Tetragonal Ta2Ti2WRu3 from first principles

Ta2Ti2WRu3 was built from Ti4WRu3 (P4/mmm) by making a 4 + 4 superlattice of Ti and Ta (001) planes.

Method
r2SCAN: meta-GGA DFT (our DFT code), gave the structure
HSE06: hybrid DFT (our DFT code), relaxed for itself
PBEsol: plane-wave DFT (our DFT code), relaxed for itself
HISS+SOC: hybrid DFT (our DFT code), relaxed for itself

Computing times, on virtual CPUs of a shared AMD EPYC server
Method | k-points | One run
r2SCAN (our DFT code) | 10×10×1 | 69 s on 1 CPU
r2SCAN (VASP) | 10×10×1 | not given
PBEsol (our DFT code) | 10×10×1 | 37 s on 1 CPU
OFR2 (VASP) | 10×10×1 | not given
r2SCAN+SOC (our DFT code) | 10×10×1 | 91 s on 2 CPUs
HSE06 (our DFT code) | 10×10×1 | 57 s on 8 CPUs
HISS+SOC (our DFT code) | 10×10×1 | 4 min on 16 CPUs
One run is the wall time to compute the 16-atom cell from scratch, at fixed geometry with those k-points, plus any analysis of its bands, orbitals and charges, which differs between methods.

HSE06 tends to make a metal's bands too wide and its moments too large, so a GGA is often nearer to measurement. HISS+SOC tends to make a metal's bands too wide and its moments too large, so a GGA is often nearer to measurement. HISS is a doubly range-separated hybrid on PBE, with exact exchange only at middle range. The density of states is a broadened average over interpolated bands, and can be 20% or more from the value at the Fermi level itself.

Structure
Tetragonal, P4/mmm (No. 123), with a = 3.135 Å, c = 25.126 Å
Ta 2g (0, 0, 0.1928), 2g (0, 0, 0.0638)
Ti 2g (0, 0, 0.3184), 2g (0, 0, 0.4394)
Ru 1c (1/2, 1/2, 0), 1d (1/2, 1/2, 1/2), 2h (1/2, 1/2, 0.1247), 2h (1/2, 1/2, 0.3797)
W 2h (1/2, 1/2, 0.2542)

Stability
At 0 K, PBEsol finds no imaginary vibration at the zone centre.

Properties
Property | r2SCAN | HSE06 | PBEsol | HISS+SOC
Formation energy (eV/atom) | −0.476 | −0.584 | −0.415 | n/a
Volume per atom (Å³) | 15.44 | 15.32 | 15.16 | 15.24
Bulk modulus (GPa) | n/a | 247 | 242 | n/a
Density of states within 0.4 eV of E_F (states/eV per atom) | 0.60 | 0.42 | 0.66 | 0.34
Shear modulus (GPa) | n/a | 88 | 81 | n/a
Debye temperature from elasticity (K) | n/a | 353 | 338 | n/a

It has no band gap in r2SCAN, and the states at the Fermi level are mainly Ta d and Ru d. It has none in HSE06 or HISS+SOC either. The machine-learned potential PET-MAD-S 1.6 disagrees on the bulk modulus, giving 179 GPa.